Co5Ag6Ir (P3m1)

Co5Ag6Ir was modelled from Co5Ag6Cu (P3m1; itself made from Ag by substitution) by replacing Cu by Ir.

Method
The geometry is from PBE (VASP, 500 eV cutoff) under symmetry constraints. Values from the machine-learned potential PET-OMat-S follow a separate relaxation.

Computing times, on virtual CPUs of a shared server
Method | k-points | Work | Runs | Total CPU time
PBE (VASP) | 15×15×1 | 6 cells of 12 atoms, relaxed | 29 | 11 h
PET-OMat-S | n/a | 6 cells of 12 atoms, relaxed, some with phonons and elastic constants | 273 | 1.6 min
This crystal was computed as one of a series. A total includes any relaxation, mostly from another method's geometry, and further runs for band edges, spin states, other properties or references, whose cells and meshes can differ.

The density of states is a broadened average over interpolated bands, and can be 20% or more from the value at the Fermi level itself. The spins were started parallel, and another order may lie lower.

Structure
Trigonal, P3m1 (No. 156), with a = 2.738 Å, c = 27.262 Å
Co 1a (0, 0, 0.9902), 1a (0, 0, 0.1584), 1c (2/3, 1/3, 0.5967), 1a (0, 0, 0.6626), 1c (2/3, 1/3, 0.9242)
Ir 1a (0, 0, 0.3310)
Ag 1b (1/3, 2/3, 0.0750), 1c (2/3, 1/3, 0.2412), 1a (0, 0, 0.5127), 1b (1/3, 2/3, 0.4205), 1a (0, 0, 0.8403), 1b (1/3, 2/3, 0.7472)

Stability
At 0 K, PET-OMat-S finds no imaginary vibration at the zone centre. In PBE it is unstable against its elements.

Properties
Property | Method and value
Formation energy (eV/atom) | PBE gives 0.301, PET-OMat-S gives 0.306
Spin moment per atom (μB) | PBE gives 0.74
Volume per atom (Å³) | PBE gives 14.75, PET-OMat-S gives 14.72
Bulk modulus (GPa) | PET-OMat-S gives 133
Density of states within 0.4 eV of E_F (states/eV per atom) | PBE gives 0.87

It has no band gap in PBE, and the states at the Fermi level are mainly Co d.